CoNiSe4 (P2/m)

The starting structure is that of CoTe2 (Pnnm), with Te replaced by Se and half of the Co replaced by Ni in one ordered arrangement.

How was it computed?
PBEsol: plane-wave DFT (VASP), gave the structure
PET-OMat-S: machine-learned potential, relaxed for itself

Computing times, on virtual CPUs of a shared server
Method | k-points | One run
PBEsol (VASP) | 7×10×6 | 3.5 min on 2 CPUs
PET-OMat-S | n/a | under 1 s on 1 CPU
One run is the wall time to compute the 6-atom cell from scratch, at fixed geometry with those k-points, plus any analysis of its bands, orbitals and charges, which differs between methods.

The density of states is a broadened average over interpolated bands, and can be 20% or more from the value at the Fermi level itself. The properties listed below are for a state with no moment on Co or Ni.

What does the calculation predict?
Property | Method and value
Formation energy (eV/atom) | PBEsol gives −0.340, PET-OMat-S gives −0.267
Volume per atom (Å³) | PBEsol gives 16.86, PET-OMat-S gives 17.71
Bulk modulus (GPa) | PBEsol gives 119, PET-OMat-S gives 95
Density of states at E_F (states/eV per atom) | PBEsol gives 0.61
Shear modulus (GPa) | PBEsol gives 47, PET-OMat-S gives 39
Highest phonon at Γ (cm⁻¹) | PBEsol gives 245, PET-OMat-S gives 227

It has no band gap in PBEsol, and the states at the Fermi level are mainly Co d, Ni d and Se p.

What is known of its stability?
At 0 K, PBEsol finds no imaginary vibration at the zone centre.

Where are the atoms?
The crystal is monoclinic (P2/m). Its primitive cell in extended XYZ format, in Å:
6
Lattice="4.8359 0 0.0033 0 3.6116 0 0.004 0 5.7905" pbc="T T T"
Co 2.42 1.806 2.897
Ni 0 0 0
Se 1.069 0 2.163
Se 3.771 0 3.631
Se 3.436 1.806 0.775
Se 1.404 1.806 5.019